Relaxed structures: KRbLiHgF6

The K and Rb atoms of KRbLiHgF6 were arranged in different patterns on the sites that they share. All patterns used one cell of 20 atoms with 4 of these sites, and the atoms and the lattice relaxed.

KRbLiHgF6 (I-4m2), relaxed in r2SCAN (VASP):
{"group": "I-4m2", "cell": {"a": 5.934, "c": 8.39}, "sites": [["F", "4e", 0, 0, 0.2398], ["F", "8g", 0.2397, 0.2397, 0], ["Hg", "2b", 0, 0, 0.5], ["K", "2c", 0, 0.5, 0.25], ["Li", "2a", 0, 0, 0], ["Rb", "2d", 0, 0.5, 0.75]]}

KRbLiHgF6 (I-4m2), relaxed in PBEsol (Quantum ESPRESSO):
{"group": "I-4m2", "cell": {"a": 5.941, "c": 8.398}, "sites": [["F", "4e", 0, 0, 0.2414], ["F", "8g", 0.241, 0.241, 0], ["Hg", "2b", 0, 0, 0.5], ["K", "2c", 0, 0.5, 0.25], ["Li", "2a", 0, 0, 0], ["Rb", "2d", 0, 0.5, 0.75]]}

KRbLiHgF6 (P42/mmc), relaxed in PBEsol (Quantum ESPRESSO):
{"group": "P4_2/mmc", "cell": {"a": 5.94, "c": 8.389}, "sites": [["F", "4i", 0, 0.5, 0.2405], ["F", "8q", 0.2361, 0.2535, 0], ["Hg", "2d", 0, 0.5, 0.5], ["K", "2e", 0, 0, 0.25], ["Li", "2c", 0, 0.5, 0], ["Rb", "2f", 0.5, 0.5, 0.25]]}

KRbLiHgF6 (P4/nmm), relaxed in PBEsol (Quantum ESPRESSO):
{"group": "P4/nmm", "origin": 2, "cell": {"a": 5.942, "c": 8.386}, "sites": [["F", "2c", 0.25, 0.25, 0.0089], ["F", "2c", 0.25, 0.25, 0.4926], ["F", "8j", 0.0093, 0.0093, 0.2436], ["Hg", "2c", 0.25, 0.25, 0.7518], ["K", "2a", 0.25, 0.75, 0], ["Li", "2c", 0.25, 0.25, 0.2468], ["Rb", "2b", 0.25, 0.75, 0.5]]}
